Relaxed structures: Pt10Tl2AsP

A uniaxial stress strained Pt10Tl2AsP along [100]. Positive strain is tensile. Indices refer to the conventional cell of the ordered crystal (Pmmm). On the tetragonal axes of the simpler crystal in which P and As aren't told apart, [100] is of the type <100>. The atoms and the rest of the lattice relaxed, so that the only stress is the imposed one.

Pt10Tl2AsP (Pmmm), -0.8% uniaxial strain along [100], relaxed in PBEsol (VASP):
{"group": "Pmmm", "cell": {"a": 3.957, "b": 7.125, "c": 8.015}, "sites": [["As", "1e", 0, 0.5, 0], ["P", "1g", 0, 0.5, 0.5], ["Pt", "1a", 0, 0, 0], ["Pt", "1c", 0, 0, 0.5], ["Pt", "2o", 0.5, 0.2892, 0], ["Pt", "2p", 0.5, 0.3029, 0.5], ["Pt", "4u", 0, 0.2976, 0.2561], ["Tl", "2s", 0.5, 0, 0.2522]]}

Pt10Tl2AsP (Pmmm), -1.6% uniaxial strain along [100], relaxed in PBEsol (VASP):
{"group": "Pmmm", "cell": {"a": 3.925, "b": 7.141, "c": 8.052}, "sites": [["As", "1e", 0, 0.5, 0], ["P", "1g", 0, 0.5, 0.5], ["Pt", "1a", 0, 0, 0], ["Pt", "1c", 0, 0, 0.5], ["Pt", "2o", 0.5, 0.2887, 0], ["Pt", "2p", 0.5, 0.3029, 0.5], ["Pt", "4u", 0, 0.2982, 0.256], ["Tl", "2s", 0.5, 0, 0.2522]]}

Pt10Tl2AsP (Pmmm), -2.4% uniaxial strain along [100], relaxed in PBEsol (VASP):
{"group": "Pmmm", "cell": {"a": 3.893, "b": 7.158, "c": 8.093}, "sites": [["As", "1e", 0, 0.5, 0], ["P", "1g", 0, 0.5, 0.5], ["Pt", "1a", 0, 0, 0], ["Pt", "1c", 0, 0, 0.5], ["Pt", "2o", 0.5, 0.2881, 0], ["Pt", "2p", 0.5, 0.3028, 0.5], ["Pt", "4u", 0, 0.299, 0.2559], ["Tl", "2s", 0.5, 0, 0.2522]]}

Pt10Tl2AsP (Pmmm), -2.4% uniaxial strain along [100], other dimensions held, relaxed in PBEsol (VASP):
{"group": "Pmmm", "cell": {"a": 3.893, "b": 7.111, "c": 7.977}, "sites": [["As", "1e", 0, 0.5, 0], ["P", "1g", 0, 0.5, 0.5], ["Pt", "1a", 0, 0, 0], ["Pt", "1c", 0, 0, 0.5], ["Pt", "2o", 0.5, 0.2886, 0], ["Pt", "2p", 0.5, 0.3027, 0.5], ["Pt", "4u", 0, 0.2981, 0.2556], ["Tl", "2s", 0.5, 0, 0.2523]]}
